Relaxed structures: UFe3B2

One point defect at a time was put into UFe3B2: B vacancy; Fe vacancy; U vacancy. The perfect cell has 36 atoms. In each cell the atoms and the lattice relaxed.

UFe3B2 (P6/mmm), relaxed in PBEsol:
{"group": "P6/mmm", "cell": {"a": 5.045, "c": 2.798}, "sites": [["B", "2c", "1/3", "2/3", 0], ["Fe", "3g", 0, 0.5, 0.5], ["U", "1a", 0, 0, 0]]}

A neutral B vacancy in UFe3B2 (P6/mmm), 36-atom cell, relaxed in PBEsol:
{"group": "R32", "cell": {"a": 8.665, "c": 16.948}, "sites": [["B", "3b", 0, 0, 0.5], ["B", "6c", 0, 0, 0.167], ["B", "6c", 0, 0, 0.3342], ["B", "9d", 0, 0.6738, 0], ["B", "9e", 0, 0.6637, 0.5], ["Fe", "18f", 0.0004, 0.8328, 0.5833], ["Fe", "18f", 0.002, 0.8355, 0.9155], ["Fe", "18f", 0.0025, 0.8349, 0.2515], ["U", "9d", 0, 0.3268, 0], ["U", "9e", 0, 0.3328, 0.5]]}

A neutral Fe vacancy in UFe3B2 (P6/mmm), 36-atom cell, relaxed in PBEsol:
{"group": "C2/m", "cell": {"a": 12.347, "b": 8.594, "c": 7.551, "beta": 114.41}, "sites": [["B", "8j", 0.0815, 0.33, 0.4157], ["B", "8j", 0.0829, 0.1408, 0.9204], ["B", "8j", 0.2458, 0.3301, 0.2477], ["Fe", "2d", 0, 0.5, 0.5], ["Fe", "4e", 0.25, 0.25, 0], ["Fe", "4f", 0.25, 0.25, 0.5], ["Fe", "4i", 0.1561, 0.5, 0.3192], ["Fe", "4i", 0.1757, 0, 0.8317], ["Fe", "8j", 0.0802, 0.2382, 0.1631], ["Fe", "8j", 0.0839, 0.2448, 0.6668], ["U", "4i", 0.0882, 0, 0.4121], ["U", "4i", 0.0888, 0.5, 0.9107], ["U", "4i", 0.2497, 0.5, 0.7474]]}

A neutral U vacancy in UFe3B2 (P6/mmm), 36-atom cell, spin-polarized, relaxed in PBEsol:
{"group": "R-3m", "cell": {"a": 8.744, "c": 16.567}, "sites": [["B", "18f", 0, 0.3348, 0], ["B", "18g", 0, 0.3339, 0.5], ["Fe", "18h", 0.0003, 0.5001, 0.0841], ["Fe", "18h", 0.0007, 0.5003, 0.7485], ["Fe", "18h", 0.0027, 0.5014, 0.4157], ["U", "3b", 0, 0, 0.5], ["U", "6c", 0, 0, 0.1497], ["U", "6c", 0, 0, 0.327]]}
